Relaxed structures: NiCuAl2

In NiCuAl2, every Ni atom was replaced by Co or Rh. Each began in the structure of NiCuAl2, and the atoms and the lattice relaxed within its symmetry.

NiCuAl2 (P4/mmm), relaxed in PBEsol (VASP):
{"group": "P4/mmm", "cell": {"a": 2.903, "c": 5.823}, "sites": [["Al", "2h", 0.5, 0.5, 0.239], ["Cu", "1b", 0, 0, 0.5], ["Ni", "1a", 0, 0, 0]]}

RhCuAl2 (P4/mmm), held on the lattice of NiCuAl2, relaxed in PBEsol (VASP):
{"group": "P4/mmm", "cell": {"a": 2.903, "c": 5.824}, "sites": [["Al", "2h", 0.5, 0.5, 0.253], ["Cu", "1b", 0, 0, 0.5], ["Rh", "1a", 0, 0, 0]]}
